Computed properties of MnNi3TeSe3 (R3m)

This crystal was derived from MnNi3Se4 (P-43m) by replacing 25% of the Se by Te in an ordered pattern.

Our DFT code relaxed the cell in PBEsol, with our DFT code's soft PAW datasets, plane waves to 420 eV, Gaussian smearing of 0.1 eV. That geometry also served for the hybrid HSE06 (our DFT code). A copy was also relaxed with the machine-learned potential MACE-MPA-0.

Computing times, on virtual CPUs of a shared AMD EPYC server
Method | k-points | One run
PBEsol (our DFT code) | 8×8×8 | 84 s on 1 CPU
MS1 (VASP) | 8×8×8 | not given
r2SCAN (VASP) | 8×8×8 | not given
HSE06 (our DFT code) | 7×7×7 | 1.9 min on 8 CPUs
HSE06 (VASP) | 6×6×6 | not given
MACE-MPA-0 | n/a | under 1 s on 1 CPU
PBEsol+DMFT (w2dynamics) | 6×6×6 | not given
One run is the wall time to compute the 8-atom cell from scratch, at fixed geometry with those k-points, plus any analysis of its bands, orbitals and charges, which differs between methods. HSE06 (VASP) takes its exact exchange from every second k-point along each axis. DMFT's k-points and times are for primitive cells, which can have fewer atoms, and one run covers its bands and all the iterations of its loop.

The properties listed below are for a state with no moment on Mn or Ni. The formation energy's elemental references include antiferromagnetic fcc Mn. HSE06 tends to make a metal's bands too wide and its moments too large, so a GGA is often nearer to measurement. The density of states is a broadened average over interpolated bands, and can be 20% or more from the value at the Fermi level itself.

The crystal is trigonal (R3m). Its primitive cell in fractional coordinates:
a, b, c = 5.345, 5.345, 5.345 Å; α, β, γ = 90.58°, 90.58°, 90.58°
Mn 0.5019 0.5019 0.5019
Ni 0.9959 0.5076 0.5076
Ni 0.5076 0.9959 0.5076
Ni 0.5076 0.5076 0.9959
Te 0.2307 0.2307 0.2307
Se 0.2585 0.7489 0.7489
Se 0.7489 0.7489 0.2585
Se 0.7489 0.2585 0.7489

Formation energy (eV/atom): PBEsol gives −0.315, MACE-MPA-0 gives −0.299
Volume per atom (Å³): PBEsol gives 19.08, MACE-MPA-0 gives 20.08
Bulk modulus (GPa): MACE-MPA-0 gives 38
Density of states within 0.4 eV of E_F (states/eV per atom): PBEsol gives 0.66, HSE06 gives 0.44

It has no band gap in PBEsol. It has none in HSE06 either. Dynamical mean-field theory (PBEsol+DMFT in w2dynamics; U = 6 eV and J = 0.76 eV on Mn d; U = 8.5 eV and J = 0.93 eV on Ni d; a static U of 3 eV on Se p and 2 eV on Te p) describes the paramagnet at 600 K. Such results depend on U and J, and some true Mott insulators stay metals. The paramagnet is a Fermi liquid. It has a mass enhancement of 1.4 and no large unscreened d moment.

At 0 K, MACE-MPA-0 finds no imaginary vibration in a supercell of 64 atoms. Its PBEsol energy of mixing from MnNi3Se4 and MnNi3Te4 in the P-43m structure is −4 meV/atom.